Computed properties of CoAgPtNiAl4 (Pmm2)

CoAgPtNiAl4 was derived from CoPt2NiAl4 (Pmmm; itself made from NiAl by substitution) by making a 2 + 2 superlattice of Pt and Ag (001) planes ({100} on the underlying tetragonal axes).

We optimised the atoms and lattice with plane-wave PBEsol in VASP, keeping the symmetry. We then ran the hybrid HSE06 (our DFT code) on the result. For comparison we relaxed it with the machine-learned potential MACE-MPA-0.

Computing times, on virtual CPUs of a shared AMD EPYC server
Method | k-points | One run
PBEsol (VASP) | 12×6×3 | not given
r2SCAN (VASP) | 12×6×3 | not given
MGGAC (VASP) | 12×6×3 | not given
HSE06 (our DFT code) | 11×6×3 | 1.9 min on 8 CPUs
MACE-MPA-0 | n/a | under 1 s on 1 CPU
PBEsol+DMFT (w2dynamics) | 12×6×4 | not given
One run is the wall time to compute the 16-atom cell from scratch, at fixed geometry with those k-points, plus any analysis of its bands, orbitals and charges, which differs between methods. DMFT's k-points and times are for primitive cells, which can have fewer atoms, and one run covers its bands and all the iterations of its loop.

The properties listed below are for a state with no moment on Co or Ni. HSE06 tends to make a metal's bands too wide and its moments too large, so a GGA is often nearer to measurement. The density of states is a broadened average over interpolated bands, and can be 20% or more from the value at the Fermi level itself.

Property | PBEsol | HSE06 | MACE-MPA-0
Formation energy (eV/atom) | −0.580 | n/a | −0.557
Volume per atom (Å³) | 13.27 | n/a | 13.52
Bulk modulus (GPa) | n/a | n/a | 158
Density of states within 0.4 eV of E_F (states/eV per atom) | 0.41 | 0.24 | n/a

It has no band gap in PBEsol. It has none in HSE06 either. The force field EAM has no result, as it relaxes the crystal to another structure. Dynamical mean-field theory (PBEsol+DMFT in w2dynamics; U = 7.3 eV and J = 0.88 eV on Co d; U = 8.5 eV and J = 0.93 eV on Ni d) describes the paramagnet at 600 K. Such results depend on U and J. The paramagnet is a Fermi liquid. It has a mass enhancement of 1.2 and no large unscreened d moment.

At 0 K, PBEsol in our DFT code finds a vibration that is very soft or unstable.

The crystal is orthorhombic, Pmm2 (No. 25), with a = 2.839 Å, b = 6.444 Å, c = 11.605 Å. Its sites are Al 2h (1/2, 0.280, 0.3807), 2h (1/2, 0.283, 0.8668), 2h (1/2, 0.295, 0.1272), 2h (1/2, 0.266, 0.6253); Co 1b (0, 1/2, 0.2605), 1b (0, 1/2, 0.7404); Ni 1b (0, 1/2, 0.9923), 1b (0, 1/2, 0.5063); Ag 1a (0, 0, 0.0026), 1a (0, 0, 0.2466); Pt 1a (0, 0, 0.4969), 1a (0, 0, 0.7542).